Relaxed structures from a DFT study of interstitial Al in As2Se3 (C2/m)

They can include metastable forms and reference structures, such as a clean host or a free molecule. Learned potentials proposed many of the starting structures, and made any amorphous part.

A periodic cell (AlAs20Se30, charge +3), relaxed in r2SCAN+rVV10:
51
Lattice="-0.8078 0 9.4708 6.8407 -9.333 0.0162 6.8407 9.333 0.0162" pbc="T T T"
Al 6.84 -3.731 0.027
Se 5.074 -5.542 0.278
Se 5.075 -1.916 0.279
Se 11.861 0.006 0.326
Se 5.015 1.86 0.307
Se 5.098 5.599 0.3
As 2.697 1.758 1.349
As 9.716 -3.733 1.405
As 2.64 -1.917 1.365
As 9.543 0.109 1.365
As 9.481 3.785 1.384
Se 7.057 -7.506 2.669
Se 7.015 -3.733 2.651
Se 7.059 0.04 2.659
Se 7.106 3.745 2.672
Se 7.107 7.455 2.677
Se 3.427 -3.736 3.197
Se 3.421 0.007 3.178
Se 10.261 1.859 3.2
Se 3.422 3.705 3.243
Se 10.259 -1.841 3.258
As 8.009 -5.643 4.005
As 8.004 -1.823 4.001
As 1.169 0 4.05
As 8.003 1.866 4.06
As 8.053 5.6 4.113
As 4.869 1.864 5.441
As 4.816 5.599 5.388
As 4.872 -5.64 5.505
As 4.872 -1.825 5.503
As 11.712 0.002 5.455
Se 2.617 -1.841 6.245
Se 9.445 -3.732 6.308
Se 9.458 0.009 6.327
Se 2.614 1.859 6.307
Se 9.457 3.707 6.268
Se 5.819 -7.506 6.838
Se 5.817 0.04 6.843
Se 5.762 3.744 6.83
Se 5.765 7.454 6.83
Se 5.858 -3.731 6.864
As 3.161 -3.738 8.099
As 10.241 -1.916 8.14
As 3.334 0.108 8.141
As 3.391 3.783 8.121
As 10.174 1.753 8.156
Se 7.797 -5.547 9.228
Se 7.802 -1.922 9.232
Se 1.017 0.006 9.181
Se 7.858 1.856 9.196
Se 7.779 5.597 9.206

A periodic cell (AlAs20Se30, charge +1), relaxed in r2SCAN+rVV10:
51
Lattice="-0.8078 0 9.4708 6.8407 -9.333 0.0162 6.8407 9.333 0.0162" pbc="T T T"
Se 5.107 -1.83 0.247
Se 5.05 5.54 0.224
Se 5.14 -5.63 0.345
Se 11.94 0.006 0.306
Se 4.997 1.923 0.391
As 9.544 -3.666 0.979
As 2.659 1.814 1.291
As 9.658 3.705 1.26
As 2.776 -1.962 1.378
As 9.676 -0.081 1.421
Se 6.984 0.222 2.622
Se 7.244 7.328 2.682
Se 6.955 -3.527 2.776
Se 7.142 3.745 2.76
Se 7.07 -7.72 2.957
Se 10.752 -1.838 3.033
Se 3.569 -0.008 3.2
Se 3.599 -3.73 3.259
Se 10.346 1.813 3.363
Se 3.268 3.789 3.383
Al 9.11 -3.297 3.829
As 1.335 -0.241 4.125
As 8.031 1.893 4.1
As 8.174 5.528 4.125
As 7.13 -1.598 4.219
As 8.07 -6.161 4.562
As 4.785 -1.822 5.219
As 11.544 0.09 5.244
As 4.713 1.871 5.283
As 4.834 -5.548 5.364
As 4.955 5.608 5.475
Se 9.435 -3.653 6.234
Se 2.41 1.756 6.203
Se 9.458 3.759 6.329
Se 9.421 0.031 6.371
Se 2.312 -1.931 6.579
Se 5.812 -7.433 6.67
Se 5.77 -3.618 6.678
Se 5.628 0.069 6.683
Se 5.762 3.654 6.767
Se 5.761 7.507 6.768
As 10.275 -1.698 8.033
As 3.383 -3.714 8.064
As 3.246 -0.262 8.147
As 10.295 1.913 8.231
As 3.475 3.642 8.29
Se 7.89 -1.766 9.119
Se 7.859 -5.638 9.154
Se 7.969 1.913 9.218
Se 0.953 -0.046 9.328
Se 7.929 5.535 9.29

A periodic cell (AlAs20Se30, charge +2, atomic moments summing to 0.6 μB), relaxed in r2SCAN+rVV10:
51
Lattice="-0.8078 0 9.4708 6.8407 -9.333 0.0162 6.8407 9.333 0.0162" pbc="T T T"
Se 4.987 -5.576 0.338
Se 4.994 -1.89 0.341
Se 11.857 0.067 0.335
Se 5.016 1.802 0.324
Se 4.985 5.604 0.369
As 9.393 -3.733 0.926
As 2.694 -1.927 1.288
As 9.538 0.109 1.312
As 2.697 1.759 1.294
As 9.526 3.798 1.302
Se 7.045 -7.326 2.723
Se 7.076 -3.737 2.737
Se 7.052 -0.146 2.73
Se 7.021 3.925 2.842
Se 7.027 7.29 2.834
Al 5.045 5.599 2.875
Se 3.537 -3.732 3.169
Se 3.3 0.035 3.225
Se 10.145 1.829 3.243
Se 10.396 -1.791 3.274
Se 3.552 3.655 3.258
As 8.062 -5.51 4.08
As 8.067 -1.968 4.082
As 1.058 0.172 4.067
As 7.908 1.681 4.094
As 8.213 5.603 4.248
As 4.869 -5.584 5.425
As 4.875 -1.879 5.43
As 11.713 0.068 5.429
As 4.885 1.801 5.418
As 4.96 5.6 5.595
Se 9.537 -3.734 6.284
Se 2.611 -1.85 6.265
Se 9.446 0.008 6.344
Se 2.617 1.857 6.332
Se 9.448 3.724 6.277
Se 5.805 -7.421 6.819
Se 5.798 -3.733 6.793
Se 5.814 -0.043 6.825
Se 5.87 3.618 6.79
Se 5.863 7.582 6.785
As 3.304 -3.732 8.081
As 10.189 -1.71 8.095
As 3.352 3.576 8.081
As 3.39 -0.047 8.212
As 10.226 1.912 8.227
Se 7.851 -5.633 9.015
Se 7.848 -1.837 9.015
Se 1.027 -0.013 9.176
Se 7.863 1.879 9.198
Se 7.839 5.599 9.151

A periodic cell (AlAs20Se30, charge +3), relaxed in r2SCAN+rVV10:
51
Lattice="-0.8078 0 9.4708 6.8407 -9.333 0.0162 6.8407 9.333 0.0162" pbc="T T T"
Se 5.156 5.635 0.269
Se 5.032 -5.62 0.363
Se 11.911 0.056 0.392
Se 5.129 1.869 0.376
Se 5.149 -1.92 0.477
As 2.751 1.922 1.154
As 9.609 -3.645 1.307
As 9.482 3.696 1.326
As 9.582 0.048 1.417
As 2.811 -2.058 1.465
Se 7.143 -7.36 2.726
Se 7.226 -3.718 2.7
Se 7.108 0.006 2.717
Se 7.081 3.755 2.725
Se 7.104 7.454 2.701
Se 3.448 -3.763 3.199
Se 3.484 -0.015 3.237
Se 10.257 1.9 3.225
Se 10.348 -1.802 3.278
Se 3.596 3.695 3.328
As 1.217 0.028 3.923
As 8.084 -1.824 4.102
As 8.014 1.873 4.096
As 8.034 5.617 4.141
As 8.119 -5.565 4.169
As 4.676 5.253 5.044
As 11.597 0.073 5.339
As 5.039 -5.514 5.436
As 4.862 -1.831 5.437
As 4.767 1.677 5.372
Se 9.506 -3.733 6.311
Se 2.546 -1.931 6.288
Se 2.489 1.942 6.271
Se 9.602 3.778 6.278
Se 9.418 0.016 6.36
Al 1.021 0.006 6.638
Se 5.771 3.603 6.553
Se 5.97 7.756 6.653
Se 5.837 -7.468 6.793
Se 5.878 -3.653 6.82
Se 5.837 -0.058 6.811
As 3.474 3.91 8.145
As 3.4 -3.877 8.236
As 10.334 -1.754 8.232
As 10.172 1.83 8.235
As 3.641 -0.075 8.505
Se 7.962 -5.505 9.19
Se 7.996 -1.876 9.179
Se 1.105 0.016 9.191
Se 7.863 1.85 9.19
Se 7.905 5.569 9.208

A periodic cell (AlAs20Se30, charge +3), relaxed in r2SCAN+rVV10:
51
Lattice="-0.8078 0 9.4708 6.8407 -9.333 0.0162 6.8407 9.333 0.0162" pbc="T T T"
Se 4.802 -1.865 0.191
Se 5.011 -5.564 0.267
Se 11.904 0.03 0.338
Se 5.008 1.832 0.266
Se 5.062 5.571 0.324
As 2.663 1.834 1.244
Al 6.862 -1.866 1.348
As 9.505 3.768 1.262
As 9.593 -3.782 1.375
As 2.46 -1.865 1.381
As 9.594 0.05 1.374
Se 7.015 7.466 2.677
Se 7.152 -7.465 2.825
Se 7.154 3.73 2.824
Se 7.037 -3.664 2.889
Se 7.038 -0.069 2.89
Se 3.44 -3.694 3.159
Se 10.351 -1.867 3.246
Se 3.439 -0.039 3.162
Se 10.419 1.893 3.201
Se 3.577 3.704 3.182
As 1.212 -0.048 4.073
As 8.053 5.647 4.088
As 8.331 -5.854 4.312
As 8.158 -1.867 4.252
As 8.333 2.12 4.314
As 4.842 -5.566 5.339
As 4.692 -1.867 5.317
As 4.839 1.834 5.337
As 4.801 5.533 5.349
As 11.639 0.07 5.363
Se 2.521 1.874 6.163
Se 9.364 3.727 6.18
Se 9.464 -3.736 6.308
Se 2.493 -1.868 6.308
Se 9.463 0.003 6.31
Se 5.792 -7.388 6.714
Se 5.693 -3.722 6.734
Se 5.691 -0.009 6.732
Se 5.791 3.654 6.714
Se 5.733 7.466 6.831
As 3.274 -3.795 8.086
As 10.443 -1.868 8.118
As 3.271 0.06 8.082
As 10.213 1.855 8.201
As 3.372 3.743 8.186
Se 7.881 -5.582 9.206
Se 7.799 -1.868 9.207
Se 0.941 0.033 9.163
Se 7.882 1.846 9.207
Se 7.783 5.563 9.181

A periodic cell (AlAs20Se30, charge +2, atomic moments summing to 0.5 μB), relaxed in r2SCAN+rVV10:
51
Lattice="-0.8078 0 9.4708 6.8407 -9.333 0.0162 6.8407 9.333 0.0162" pbc="T T T"
Al 6.841 -3.73 0.019
Se 5.093 -5.564 0.283
Se 5.092 -1.895 0.287
Se 11.844 -0.003 0.339
Se 4.999 1.871 0.323
Se 5.048 5.599 0.348
As 2.695 -1.942 1.322
As 9.537 3.811 1.34
As 9.542 0.123 1.376
As 2.698 1.746 1.359
As 9.657 -3.732 1.482
Se 7.031 -3.733 2.64
Se 7.115 3.781 2.65
Se 7.04 -7.562 2.663
Se 7.042 0.095 2.658
Se 7.113 7.419 2.653
Se 3.458 -3.733 3.173
Se 10.21 -1.846 3.248
Se 3.426 -0.012 3.182
Se 10.268 1.878 3.201
Se 3.369 3.711 3.232
As 7.936 -5.717 3.993
As 7.935 -1.748 3.991
As 1.163 -0.037 4.024
As 8.003 1.904 4.037
As 8.055 5.6 4.062
As 4.818 5.598 5.442
As 4.94 -5.72 5.513
As 4.939 -1.753 5.516
As 11.713 -0.038 5.483
As 4.87 1.902 5.465
Se 9.417 -3.732 6.333
Se 2.664 -1.846 6.257
Se 9.45 -0.01 6.324
Se 2.606 1.878 6.306
Se 9.507 3.712 6.276
Se 5.835 -7.562 6.845
Se 5.833 0.095 6.846
Se 5.845 -3.73 6.867
Se 5.758 3.779 6.854
Se 5.761 7.417 6.854
As 3.219 -3.736 8.023
As 3.335 0.12 8.13
As 10.176 1.743 8.147
As 10.183 -1.944 8.183
As 3.337 3.808 8.167
Se 7.78 -5.568 9.222
Se 7.784 -1.9 9.224
Se 1.034 -0.005 9.167
Se 7.874 1.869 9.183
Se 7.828 5.597 9.158

A periodic cell (AlAs20Se30, charge +2, atomic moments summing to 0.6 μB), relaxed in r2SCAN+rVV10:
51
Lattice="-0.8078 0 9.4708 6.8407 -9.333 0.0162 6.8407 9.333 0.0162" pbc="T T T"
Se 5.134 -5.587 0.313
Se 5.11 -1.825 0.267
Se 11.957 0.012 0.321
Se 5.01 5.512 0.253
Se 4.944 1.892 0.357
As 9.505 -3.665 0.954
As 2.6 1.782 1.29
As 9.646 3.71 1.265
As 2.771 -1.964 1.391
As 9.69 -0.039 1.408
Se 7.013 0.215 2.594
Se 7.209 7.316 2.646
Se 7.131 3.741 2.72
Se 6.925 -3.463 2.841
Se 7.056 -7.699 2.956
Se 10.746 -1.814 3.092
Se 3.523 -0.007 3.181
Se 3.554 -3.714 3.277
Se 10.328 1.819 3.358
Se 3.288 3.724 3.356
Al 9.157 -3.385 3.772
As 1.294 -0.257 4.105
As 8.016 1.91 4.078
As 8.115 5.525 4.11
As 7.173 -1.53 4.217
As 8.073 -6.16 4.573
As 11.587 0.072 5.243
As 4.736 1.872 5.328
As 4.833 -5.556 5.377
As 4.726 -1.834 5.372
As 4.993 5.614 5.468
Se 9.466 -3.643 6.203
Se 2.411 1.738 6.197
Se 9.459 3.741 6.343
Se 9.45 0.029 6.379
Se 2.433 -1.913 6.458
Se 5.829 -7.427 6.679
Se 5.784 -3.634 6.725
Se 5.826 7.507 6.745
Se 5.637 0.086 6.763
Se 5.758 3.646 6.793
As 3.417 -3.762 8.128
As 10.296 -1.694 8.059
As 3.279 -0.199 8.218
As 10.297 1.899 8.181
As 3.416 3.647 8.251
Se 7.922 -1.752 9.077
Se 7.816 -5.593 9.151
Se 7.985 1.888 9.217
Se 0.944 -0.084 9.28
Se 7.934 5.537 9.253

A periodic cell (AlAs20Se30, charge +1), relaxed in r2SCAN+rVV10:
51
Lattice="-0.8078 0 9.4708 6.8407 -9.333 0.0162 6.8407 9.333 0.0162" pbc="T T T"
Se 4.989 -5.586 0.323
Se 4.951 -1.873 0.329
Se 11.802 0.023 0.347
Se 4.973 1.72 0.733
Se 4.985 5.746 0.73
As 2.587 -1.873 1.328
As 9.446 0.019 1.341
As 9.404 -3.719 1.388
As 2.55 1.865 1.381
As 9.494 3.742 1.355
Se 6.985 0.005 2.709
Se 7.045 3.736 2.733
Se 6.979 7.471 2.716
Se 6.87 -7.475 2.755
Se 6.876 -3.704 2.751
Se 3.384 -3.701 3.249
Se 3.276 0.007 3.244
Se 3.234 3.741 3.234
Se 10.129 -1.861 3.259
Se 10.227 1.846 3.271
As 7.813 -5.59 4.084
As 7.871 -1.844 4.082
As 1.021 -0.009 4.071
As 7.992 1.875 4.094
As 7.995 5.598 4.1
As 4.735 1.813 5.26
As 4.741 5.672 5.254
As 4.744 -5.588 5.425
As 4.799 -1.847 5.462
As 11.65 0.003 5.474
Se 9.354 -3.7 6.286
Se 2.503 1.857 6.267
Se 5.925 3.74 6.269
Se 9.356 3.74 6.314
Se 2.562 -1.809 6.371
Se 9.414 -0.043 6.393
Se 5.772 7.42 6.742
Se 5.728 -7.445 6.813
Se 5.719 -3.73 6.816
Se 5.759 0.062 6.751
Al 2.703 3.742 7.73
As 3.281 -3.743 8.203
As 10.137 -1.785 8.233
As 3.287 -0.062 8.23
As 10.131 1.896 8.226
As 4.824 3.732 8.922
Se 7.707 -5.592 9.247
Se 7.816 -1.835 9.18
Se 0.958 -0.017 9.173
Se 7.788 1.891 9.25
Se 7.779 5.582 9.253

A periodic cell (AlAs40Se60, charge +2, atomic moments summing to 0.6 μB), relaxed in r2SCAN+rVV10:
101
Lattice="-13.6814 0 -0.0324 -6.0329 9.333 -9.487 -6.0329 -9.333 -9.487" pbc="T T T"
Se -13.937 0.019 -18.631
As -16.284 0.006 -17.652
Se -11.875 -1.849 -16.254
Se -18.73 -0.042 -16.227
Se -11.858 1.919 -16.22
Se -22.321 0.021 -15.876
Se -15.484 -1.876 -15.816
Se -15.528 1.845 -15.782
As -10.881 -3.731 -14.876
As -17.726 -1.912 -14.893
As -10.869 0.022 -14.879
As -10.881 3.795 -14.856
As -17.722 1.721 -14.813
As -14.12 -3.74 -13.645
As -20.959 -1.87 -13.592
As -14.104 0.013 -13.631
As -20.959 1.853 -13.58
As -14.126 3.736 -13.616
Se -9.531 -5.595 -12.67
Se -16.342 -3.738 -12.706
Se -9.527 -1.868 -12.67
Se -16.356 -0.023 -12.661
Se -16.353 3.717 -12.672
Se -9.514 1.866 -12.633
Se -9.498 5.598 -12.647
Se -13.126 -5.623 -12.262
Se -13.127 -1.855 -12.257
Se -19.98 -3.733 -12.23
Se -19.978 -0.019 -12.2
Se -13.119 1.863 -12.232
Se -19.912 3.698 -12.181
Se -13.133 5.601 -12.234
As -15.596 -5.71 -10.929
As -15.604 -1.764 -10.932
As -8.781 -7.485 -10.793
As -8.789 -3.737 -10.816
As -8.777 0.012 -10.794
As -15.53 1.915 -10.8
As -15.588 5.595 -10.84
As -8.755 3.711 -10.744
As -8.76 7.48 -10.744
Se -17.957 -5.622 -9.967
Se -17.966 -1.852 -9.971
Se -11.114 -7.467 -9.805
Se -11.107 -3.736 -9.836
Se -11.108 -0.008 -9.808
Se -17.917 1.868 -9.836
Se -11.083 3.728 -9.819
Se -17.935 5.597 -9.839
Se -11.085 7.465 -9.813
Se -14.709 -7.487 -9.204
Se -14.777 -3.732 -9.158
Se -14.712 0.019 -9.202
Se -14.719 3.751 -9.191
Se -14.718 7.45 -9.19
Se -7.943 -5.59 -9.145
Se -7.936 -1.873 -9.144
Se -7.905 1.851 -9.14
Se -7.895 5.604 -9.134
As -17.239 -3.732 -8.541
As -17.04 -7.556 -8.257
As -17.038 0.091 -8.253
As -10.247 -5.591 -8.205
As -10.235 -1.874 -8.207
As -10.252 1.863 -8.166
As -17.076 3.765 -8.2
As -10.229 5.6 -8.173
As -17.074 7.436 -8.199
Se -5.841 3.714 -6.765
Se -12.703 5.598 -6.778
Se -12.771 -5.446 -6.654
Al -14.704 -3.736 -6.66
Se -5.881 -3.728 -6.726
Se -12.756 -2.016 -6.664
Se -5.831 -0.053 -6.726
Se -12.703 1.904 -6.746
Se -16.287 1.839 -6.391
Se -16.295 5.596 -6.36
Se -16.241 -5.68 -6.302
Se -9.418 -3.739 -6.306
Se -16.234 -1.789 -6.293
Se -9.504 0.016 -6.29
Se -9.453 3.731 -6.329
As -4.851 -1.921 -5.364
As -4.833 1.849 -5.389
As -11.694 3.777 -5.405
As -11.584 -3.731 -5.263
As -11.709 0.13 -5.341
As -8.099 -1.879 -4.134
As -14.922 0.008 -4.09
As -8.075 1.839 -4.149
As -14.93 3.734 -4.102
As -14.869 -3.736 -3.926
Se -10.327 -1.854 -3.186
Se -3.478 0.003 -3.15
Se -10.321 1.888 -3.173
Se -7.086 -0.007 -2.753
Se -13.882 -1.831 -2.691
Se -13.95 1.891 -2.706
As -9.496 -0.058 -1.315
Se -11.882 -0.01 -0.352

A periodic cell (AlAs40Se60, charge +3), relaxed in r2SCAN+rVV10:
101
Lattice="-13.6814 0 -0.0324 -6.0329 9.333 -9.487 -6.0329 -9.333 -9.487" pbc="T T T"
Se -13.883 0 -18.659
As -16.227 -0.015 -17.676
Se -18.671 -0.008 -16.252
Se -11.866 -1.873 -16.248
Se -11.84 1.833 -16.248
Se -22.288 0.003 -15.85
Se -15.439 -1.874 -15.789
Se -15.424 1.864 -15.798
As -10.859 -3.732 -14.885
As -17.689 -1.872 -14.88
As -10.867 -0.029 -14.882
As -17.655 1.834 -14.865
As -10.824 3.69 -14.916
As -14.133 -3.733 -13.656
As -20.958 -1.823 -13.575
As -14.128 0.034 -13.627
As -20.915 1.897 -13.609
As -14.093 3.74 -13.612
Se -9.521 -5.615 -12.66
Se -16.341 -3.735 -12.696
Se -9.52 -1.853 -12.666
Se -16.358 0.004 -12.693
Se -16.343 3.741 -12.702
Se -9.494 1.864 -12.642
Se -9.484 5.599 -12.646
Se -13.177 -5.611 -12.202
Se -19.908 -3.734 -12.197
Se -13.181 -1.854 -12.201
Se -19.942 0.035 -12.243
Se -13.112 1.876 -12.24
Se -19.916 3.74 -12.243
Se -13.102 5.601 -12.226
As -15.528 -5.595 -10.883
As -8.923 -3.738 -10.873
As -15.527 -1.878 -10.883
As -8.742 -7.578 -10.832
As -8.742 0.1 -10.833
As -15.555 1.883 -10.816
As -8.717 3.773 -10.768
As -15.55 5.601 -10.85
As -8.715 7.42 -10.766
Se -17.905 5.603 -9.862
Se -11.055 -7.479 -9.795
Se -17.97 -5.569 -9.811
Se -11.125 -3.733 -9.779
Se -17.972 -1.9 -9.807
Se -11.056 0.011 -9.797
Se -17.899 1.868 -9.832
Se -11.053 3.741 -9.81
Se -11.051 7.461 -9.808
Al -6.034 -3.732 -9.485
Se -14.693 -7.477 -9.208
Se -7.778 -5.565 -9.197
Se -14.625 -3.732 -9.226
Se -7.78 -1.896 -9.193
Se -14.694 0.013 -9.21
Se -7.851 1.863 -9.175
Se -14.698 3.74 -9.197
Se -14.697 7.46 -9.195
Se -7.844 5.598 -9.143
As -17.008 -7.565 -8.172
As -17.008 0.112 -8.174
As -10.194 1.883 -8.192
As -17.034 3.781 -8.239
As -10.2 5.6 -8.155
As -17.032 7.427 -8.237
As -10.222 -5.587 -8.121
As -16.826 -3.728 -8.131
As -10.221 -1.87 -8.122
Se -12.569 -5.611 -6.804
Se -5.842 -3.731 -6.807
Se -12.574 -1.854 -6.803
Se -5.809 0.039 -6.764
Se -12.641 1.874 -6.77
Se -5.834 3.744 -6.763
Se -12.647 5.599 -6.779
Se -16.259 1.867 -6.363
Se -16.266 5.602 -6.358
Se -16.229 -5.612 -6.339
Se -9.408 -3.731 -6.309
Se -16.228 -1.85 -6.343
Se -9.396 0.006 -6.314
Se -9.407 3.74 -6.303
As -4.792 -1.822 -5.436
As -11.627 0.032 -5.382
As -4.838 1.898 -5.396
As -11.659 3.735 -5.396
As -11.617 -3.733 -5.35
As -14.89 -3.733 -4.12
As -8.058 -1.867 -4.122
As -14.878 -0.03 -4.121
As -8.09 1.835 -4.136
As -14.924 3.69 -4.081
Se -10.31 -1.873 -3.214
Se -3.458 0.001 -3.155
Se -10.321 1.862 -3.204
Se -13.883 -1.876 -2.755
Se -13.907 1.829 -2.753
Se -7.075 -0.007 -2.748
As -9.523 -0.016 -1.326
Se -11.865 0.004 -0.343

A periodic cell (AlAs40Se60, charge +1), relaxed in r2SCAN+rVV10:
101
Lattice="-13.6814 0 -0.0324 -6.0329 9.333 -9.487 -6.0329 -9.333 -9.487" pbc="T T T"
Se -13.902 -0.006 -18.67
As -16.24 0.008 -17.709
Se -11.862 -1.876 -16.272
Se -18.718 -0.005 -16.261
Se -11.946 1.857 -16.182
Se -15.489 -1.856 -15.833
Se -22.364 0.006 -15.809
Se -15.471 1.861 -15.787
As -10.833 -3.745 -14.904
As -17.747 -1.861 -14.939
As -17.704 1.857 -14.86
As -10.917 -0.017 -14.844
As -10.957 3.733 -14.819
As -14.126 -3.681 -13.802
As -20.95 -1.865 -13.638
As -14.108 -0.006 -13.628
As -20.986 1.868 -13.643
As -14.139 3.73 -13.631
Se -12.927 -5.599 -12.744
Se -9.477 -5.599 -12.695
Se -16.347 -3.711 -12.748
Se -9.507 -1.886 -12.677
Se -9.541 1.855 -12.669
Se -16.374 3.728 -12.674
Se -9.544 5.605 -12.668
Se -16.331 -0.067 -12.624
Se -19.935 -3.723 -12.256
Se -13.086 -1.905 -12.336
Se -19.97 0.01 -12.27
Se -13.127 1.859 -12.253
Se -19.983 3.731 -12.27
Se -13.128 5.6 -12.252
Al -16.165 -5.6 -11.287
As -8.714 -7.476 -10.814
As -8.713 -3.731 -10.811
As -15.565 -1.796 -10.782
As -8.744 -0.006 -10.826
As -15.567 1.889 -10.816
As -8.752 3.728 -10.821
As -15.569 5.571 -10.819
As -8.745 7.464 -10.827
As -14.051 -5.604 -10.083
Se -17.894 -1.849 -9.863
Se -11.05 -7.464 -9.844
Se -18.017 -5.597 -9.799
Se -11.051 -3.743 -9.845
Se -11.084 -0.022 -9.847
Se -17.922 1.88 -9.835
Se -11.089 3.732 -9.838
Se -17.924 5.59 -9.834
Se -11.084 7.486 -9.846
Se -7.884 -5.603 -9.153
Se -7.869 -1.865 -9.182
Se -14.708 0.014 -9.184
Se -7.882 1.863 -9.197
Se -14.674 3.733 -9.229
Se -7.882 5.6 -9.198
Se -14.711 7.45 -9.186
Se -14.682 -7.61 -8.818
Se -14.682 -3.598 -8.814
As -17.115 -7.47 -8.158
As -10.198 -5.6 -8.197
As -17.117 -3.724 -8.161
As -10.209 -1.874 -8.225
As -17.068 0.028 -8.199
As -10.217 1.86 -8.231
As -17.044 3.737 -8.222
As -10.215 5.609 -8.23
As -17.071 7.445 -8.201
Se -12.682 -1.863 -6.773
Se -5.827 0.015 -6.782
Se -12.693 1.863 -6.821
Se -5.776 3.733 -6.839
Se -12.693 5.604 -6.821
Se -12.698 -5.6 -6.68
Se -5.914 -3.72 -6.692
Se -16.244 1.863 -6.372
Se -9.444 3.733 -6.371
Se -16.244 5.606 -6.373
Se -16.373 -5.599 -6.32
Se -9.437 -3.731 -6.298
Se -16.335 -1.872 -6.315
Se -9.459 -0.013 -6.343
As -11.699 3.732 -5.46
As -11.669 -3.727 -5.372
As -11.716 -0.008 -5.448
As -4.797 1.882 -5.414
As -4.888 -1.847 -5.35
As -8.094 1.812 -4.316
As -14.955 -3.736 -4.155
As -14.92 -0.003 -4.151
As -8.079 -1.863 -4.139
As -14.883 3.732 -4.138
Se -10.316 1.841 -3.261
Se -3.478 0.016 -3.192
Se -10.303 -1.808 -3.141
Se -13.937 -1.881 -2.784
Se -7.053 0.036 -2.849
Se -13.902 1.855 -2.77
As -9.533 -0.076 -1.303
Se -11.861 -0.014 -0.376

A periodic cell (AlAs40Se60, charge +3), relaxed in r2SCAN+rVV10:
101
Lattice="-13.6814 0 -0.0324 -6.0329 9.333 -9.487 -6.0329 -9.333 -9.487" pbc="T T T"
Se -13.864 0.032 -18.665
As -16.245 -0.017 -17.67
Se -11.844 -1.863 -16.342
Se -18.65 -0.008 -16.284
Se -11.769 1.831 -16.134
Se -22.25 -0.038 -15.885
Se -15.433 -1.872 -15.847
Se -15.417 1.855 -15.806
As -10.819 -3.636 -14.919
As -17.667 -1.867 -14.898
As -10.815 -0.091 -14.916
As -17.658 1.835 -14.867
As -10.557 3.44 -14.647
As -14.146 -3.813 -13.682
As -21.026 -1.87 -13.653
As -14.155 0.076 -13.689
As -20.871 1.871 -13.677
As -14.107 3.773 -13.668
Se -9.542 -5.615 -12.829
Se -9.529 1.875 -12.839
Se -16.331 -3.743 -12.719
Se -16.335 0.007 -12.72
Se -16.351 3.745 -12.733
Se -9.546 -1.865 -12.64
Se -9.468 5.611 -12.643
Se -13.115 -5.654 -12.306
Se -20.016 -3.757 -12.26
Se -20.007 0.018 -12.266
Se -13.121 1.916 -12.306
Se -19.935 3.707 -12.265
Se -13.114 5.613 -12.261
Se -13.167 -1.868 -12.178
As -15.575 -5.645 -10.872
As -15.307 -1.869 -10.888
As -15.581 1.91 -10.88
As -15.552 5.62 -10.861
As -8.707 -7.53 -10.753
As -8.814 -3.803 -10.826
As -8.807 0.06 -10.824
As -8.705 3.792 -10.755
As -8.693 7.465 -10.797
Se -17.977 -1.872 -9.873
Se -17.898 5.595 -9.878
Se -11.062 -7.487 -9.816
Se -17.882 -5.603 -9.841
Se -11.144 -3.779 -9.803
Se -11.14 0.037 -9.812
Se -17.888 1.868 -9.84
Se -11.062 3.748 -9.821
Se -11.045 7.464 -9.821
Se -8.091 -1.868 -9.29
Se -14.685 -7.477 -9.238
Se -7.869 -5.563 -9.169
Se -14.653 -3.74 -9.218
Se -14.662 0.019 -9.225
Se -7.874 1.839 -9.164
Se -14.689 3.746 -9.243
Se -7.833 5.567 -9.181
Se -14.684 7.467 -9.24
As -17.016 -7.521 -8.266
As -17.019 3.797 -8.27
As -10.226 -5.615 -8.188
As -16.961 -3.794 -8.204
Al -5.98 -1.859 -8.197
As -16.96 0.075 -8.204
As -10.228 1.889 -8.191
As -10.214 5.619 -8.185
As -17.015 7.471 -8.248
As -10.503 -1.862 -8.073
Se -12.635 -5.643 -6.752
Se -12.708 -1.865 -6.762
Se -12.643 1.916 -6.75
Se -12.618 5.609 -6.799
Se -5.857 -3.67 -6.668
Se -5.872 -0.059 -6.655
Se -5.743 3.775 -6.652
Se -16.15 -5.636 -6.382
Se -9.467 -3.711 -6.354
Se -9.473 -0.022 -6.354
Se -16.158 1.904 -6.379
Se -16.221 5.637 -6.396
Se -16.234 -1.865 -6.319
Se -9.388 3.739 -6.323
As -11.661 -3.786 -5.359
As -11.67 0.062 -5.359
As -11.626 3.769 -5.381
As -4.738 -1.867 -5.274
As -4.539 2.163 -5.17
As -8.075 1.822 -4.178
As -14.853 3.721 -4.188
As -14.885 -3.726 -4.137
As -8.078 -1.867 -4.148
As -14.892 -0.01 -4.135
Se -10.317 -1.864 -3.211
Se -10.317 1.862 -3.237
Se -3.442 -0.007 -3.15
Se -13.89 -1.863 -2.757
Se -7.08 -0.014 -2.773
Se -13.905 1.893 -2.78
As -9.519 -0.023 -1.372
Se -11.864 0.004 -0.386

A periodic cell (AlAs20Se30, charge +3), relaxed in r2SCAN+rVV10:
51
Lattice="-0.8078 0 9.4708 6.8407 -9.333 0.0162 6.8407 9.333 0.0162" pbc="T T T"
Se 5.045 -5.579 0.309
Se 5.045 -1.886 0.308
Se 11.831 0.063 0.31
Se 4.988 1.805 0.294
Se 4.984 5.601 0.396
As 9.378 -3.729 0.998
As 2.747 -1.938 1.252
As 9.485 0.149 1.298
As 2.642 1.72 1.282
As 9.588 3.805 1.269
Se 7.063 -7.4 2.763
Se 7.087 -3.732 2.795
Se 7.059 -0.066 2.754
Se 7.078 3.879 2.785
Se 7.08 7.314 2.788
Al 5.027 5.601 2.919
Se 3.587 -3.734 3.164
Se 3.326 0.01 3.231
Se 3.564 3.63 3.242
Se 10.403 -1.764 3.257
Se 10.16 1.854 3.255
As 8.103 -5.531 4.13
As 8.099 -1.932 4.126
As 1.097 0.059 4.107
As 7.925 1.81 4.117
As 8.271 5.599 4.229
As 4.877 -5.597 5.396
As 4.878 -1.87 5.398
As 11.668 0.014 5.411
As 4.828 1.852 5.397
As 4.865 5.599 5.572
Se 2.622 -1.862 6.246
Se 9.426 -3.731 6.265
Se 9.422 0.011 6.349
Se 2.581 1.856 6.331
Se 9.464 3.727 6.264
Se 5.789 -7.468 6.812
Se 5.802 -3.734 6.784
Se 5.79 -0.001 6.816
Se 5.831 3.697 6.783
Se 5.831 7.502 6.781
As 3.354 -3.735 8.067
As 10.144 -1.693 8.135
As 3.302 3.563 8.125
As 3.405 -0.049 8.186
As 10.247 1.913 8.203
Se 7.828 -5.622 9.073
Se 7.829 -1.844 9.069
Se 1.016 -0.049 9.177
Se 7.859 1.913 9.192
Se 7.865 5.597 9.157
